LaRhAgGa2 (P4/nmm)

The starting structure is a calculated one from the Open Quantum Materials Database.

Our DFT code relaxed the cell in r2SCAN, with our DFT code's soft PAW datasets, plane waves to 500 eV, Gaussian smearing of 0.1 eV. That geometry also served for the hybrid HSE06 (our DFT code). A copy was also relaxed with PBEsol (our DFT code) and the machine-learned potential PET-OMAD-S.

Computing times, on virtual CPUs of a shared AMD EPYC server
Method | k-points | One run
r2SCAN (our DFT code) | 7×7×3 | 36 s on 1 CPU
r2SCAN (VASP) | 7×7×3 | not given
PBEsol (our DFT code) | 7×7×3 | 27 s on 1 CPU
r2SCAN+D3(BJ)-ATM+SOC (our DFT code) | 7×7×3 | 40 s on 2 CPUs
OFR2 (VASP) | 7×7×3 | not given
HSE06 (our DFT code) | 7×7×3 | 43 s on 6 CPUs
PET-OMAD-S | n/a | under 1 s on 1 CPU
One run is the wall time to compute the 10-atom cell from scratch, at fixed geometry with those k-points, plus any analysis of its bands, orbitals and charges, which differs between methods.

HSE06 tends to make a metal's bands too wide and its moments too large, so a GGA is often nearer to measurement. The density of states is a broadened average over interpolated bands, and can be 20% or more from the value at the Fermi level itself.

Formation energy (eV/atom): r2SCAN gives −0.648, PBEsol gives −0.605, PET-OMAD-S gives −0.602
Volume per atom (Å³): r2SCAN gives 20.05, PBEsol gives 19.50, PET-OMAD-S gives 19.45
Bulk modulus (GPa): PBEsol gives 99, PET-OMAD-S gives 81
Density of states at E_F (states/eV per atom): r2SCAN gives 0.50, HSE06 gives 0.43, PBEsol gives 0.57
Highest phonon at Γ (cm⁻¹): PBEsol gives 253, PET-OMAD-S gives 237

It has no band gap in r2SCAN. It has none in HSE06 either.

At 0 K, PBEsol finds no imaginary vibration at the zone centre.

The crystal is tetragonal (P4/nmm). Its primitive cell in POSCAR format:
LaRhAgGa2
1.0
4.3594 0 0
0 4.3594 0
0 0 10.55
Ga Rh Ag La
4 2 2 2
Direct
0 0 0.5
0.5 0.5 0.5
0.5 0 0.8889
0 0.5 0.1111
0 0 0
0.5 0.5 0
0.5 0 0.6408
0 0.5 0.3592
0.5 0 0.2335
0 0.5 0.7665